Relaxed structures: HfGaAl

In HfGaAl, one Ga atom in 8 was replaced by Si or Sn. All runs used one cell of 24 atoms, in which the atoms and the lattice relaxed.

HfGaAl (P4/nmm), relaxed in PBEsol (our DFT code):
{"group": "P4/nmm", "origin": 2, "cell": {"a": 3.844, "c": 6.956}, "sites": [["Al", "2a", 0.25, 0.75, 0], ["Ga", "2c", 0.25, 0.25, 0.7273], ["Hf", "2c", 0.25, 0.25, 0.3402]]}

HfGaAl (P4/nmm), relaxed in BEEF-vdW (VASP):
{"group": "P4/nmm", "origin": 2, "cell": {"a": 3.886, "c": 7.026}, "sites": [["Al", "2a", 0.25, 0.75, 0], ["Ga", "2c", 0.25, 0.25, 0.7276], ["Hf", "2c", 0.25, 0.25, 0.3392]]}

HfGaAl (P4/nmm), relaxed in HSE06 (our DFT code):
{"group": "P4/nmm", "origin": 2, "cell": {"a": 3.874, "c": 7.003}, "sites": [["Al", "2a", 0.25, 0.75, 0], ["Ga", "2c", 0.25, 0.25, 0.7287], ["Hf", "2c", 0.25, 0.25, 0.3404]]}

Si substituting for Ga in HfGaAl (P4/nmm), 1 in 8, relaxed in r2SCAN (our DFT code):
{"group": "I4mm", "cell": {"a": 7.694, "c": 13.982}, "sites": [["Al", "8d", 0, 0.2469, 0.5], ["Al", "8d", 0, 0.25, 0.9999], ["Ga", "2a", 0, 0, 0.8619], ["Ga", "4b", 0, 0.5, 0.3658], ["Ga", "8c", 0.2499, 0.2499, 0.6366], ["Hf", "2a", 0, 0, 0.1703], ["Hf", "2a", 0, 0, 0.6679], ["Hf", "4b", 0, 0.5, 0.1701], ["Hf", "8c", 0.2455, 0.2455, 0.3309], ["Si", "2a", 0, 0, 0.3582]]}

Si substituting for Ga in HfGaAl (P4/nmm), 1 in 8, relaxed in PBEsol (our DFT code):
{"group": "I4mm", "cell": {"a": 7.66, "c": 13.954}, "sites": [["Al", "8d", 0, 0.2473, 0.5001], ["Al", "8d", 0, 0.25, 0.9999], ["Ga", "2a", 0, 0, 0.8608], ["Ga", "4b", 0, 0.5, 0.3644], ["Ga", "8c", 0.2499, 0.2499, 0.6377], ["Hf", "2a", 0, 0, 0.1701], ["Hf", "2a", 0, 0, 0.6678], ["Hf", "4b", 0, 0.5, 0.1699], ["Hf", "8c", 0.2455, 0.2455, 0.3311], ["Si", "2a", 0, 0, 0.3577]]}

Si substituting for Ga in HfGaAl (P4/nmm), 1 in 8, relaxed in BEEF-vdW (VASP):
{"group": "I4mm", "cell": {"a": 7.74, "c": 14.095}, "sites": [["Al", "8d", 0, 0.2467, 0.4999], ["Al", "8d", 0, 0.2501, 0.9999], ["Ga", "2a", 0, 0, 0.8608], ["Ga", "4b", 0, 0.5, 0.3646], ["Ga", "8c", 0.2499, 0.2499, 0.6375], ["Hf", "2a", 0, 0, 0.1703], ["Hf", "2a", 0, 0, 0.6672], ["Hf", "4b", 0, 0.5, 0.1694], ["Hf", "8c", 0.2446, 0.2446, 0.3316], ["Si", "2a", 0, 0, 0.358]]}

Si substituting for Ga in HfGaAl (P4/nmm), 1 in 8, relaxed in HSE06 (our DFT code):
{"group": "I4mm", "cell": {"a": 7.719, "c": 14.048}, "sites": [["Al", "8d", 0, 0.2462, 0.5], ["Al", "8d", 0, 0.2499, 0.9998], ["Ga", "2a", 0, 0, 0.8609], ["Ga", "4b", 0, 0.5, 0.3662], ["Ga", "8c", 0.2499, 0.2499, 0.6373], ["Hf", "2a", 0, 0, 0.1697], ["Hf", "2a", 0, 0, 0.667], ["Hf", "4b", 0, 0.5, 0.1703], ["Hf", "8c", 0.2449, 0.2449, 0.3312], ["Si", "2a", 0, 0, 0.3562]]}

Sn substituting for Ga in HfGaAl (P4/nmm), 1 in 8, relaxed in r2SCAN (our DFT code):
{"group": "I4mm", "cell": {"a": 7.764, "c": 14.123}, "sites": [["Al", "8d", 0, 0.2491, 0.9994], ["Al", "8d", 0, 0.2536, 0.5033], ["Ga", "2a", 0, 0, 0.8622], ["Ga", "4b", 0, 0.5, 0.3642], ["Ga", "8c", 0.2495, 0.2495, 0.1378], ["Hf", "2a", 0, 0, 0.1596], ["Hf", "2a", 0, 0, 0.6677], ["Hf", "4b", 0, 0.5, 0.1701], ["Hf", "8c", 0.2433, 0.2433, 0.8308], ["Sn", "2a", 0, 0, 0.3565]]}

Sn substituting for Ga in HfGaAl (P4/nmm), 1 in 8, relaxed in PBEsol (our DFT code):
{"group": "I4mm", "cell": {"a": 7.728, "c": 14.091}, "sites": [["Al", "8d", 0, 0.2492, 0.9994], ["Al", "8d", 0, 0.2535, 0.5034], ["Ga", "2a", 0, 0, 0.8612], ["Ga", "4b", 0, 0.5, 0.3629], ["Ga", "8c", 0.2495, 0.2495, 0.1389], ["Hf", "2a", 0, 0, 0.1593], ["Hf", "2a", 0, 0, 0.6676], ["Hf", "4b", 0, 0.5, 0.1699], ["Hf", "8c", 0.2433, 0.2433, 0.8309], ["Sn", "2a", 0, 0, 0.3557]]}

Sn substituting for Ga in HfGaAl (P4/nmm), 1 in 8, relaxed in BEEF-vdW (VASP):
{"group": "I4mm", "cell": {"a": 7.814, "c": 14.244}, "sites": [["Al", "8d", 0, 0.2494, 0.9995], ["Al", "8d", 0, 0.2535, 0.5032], ["Ga", "2a", 0, 0, 0.8612], ["Ga", "4b", 0, 0.5, 0.3627], ["Ga", "8c", 0.2496, 0.2496, 0.1392], ["Hf", "2a", 0, 0, 0.1586], ["Hf", "2a", 0, 0, 0.667], ["Hf", "4b", 0, 0.5, 0.1691], ["Hf", "8c", 0.2432, 0.2432, 0.8318], ["Sn", "2a", 0, 0, 0.3554]]}

Sn substituting for Ga in HfGaAl (P4/nmm), 1 in 8, relaxed in HSE06 (our DFT code):
{"group": "I4mm", "cell": {"a": 7.786, "c": 14.192}, "sites": [["Al", "8d", 0, 0.2491, 0.9994], ["Al", "8d", 0, 0.2533, 0.5033], ["Ga", "2a", 0, 0, 0.8613], ["Ga", "4b", 0, 0.5, 0.3637], ["Ga", "8c", 0.2495, 0.2495, 0.1385], ["Hf", "2a", 0, 0, 0.1592], ["Hf", "2a", 0, 0, 0.6672], ["Hf", "4b", 0, 0.5, 0.1699], ["Hf", "8c", 0.2438, 0.2438, 0.8312], ["Sn", "2a", 0, 0, 0.3556]]}
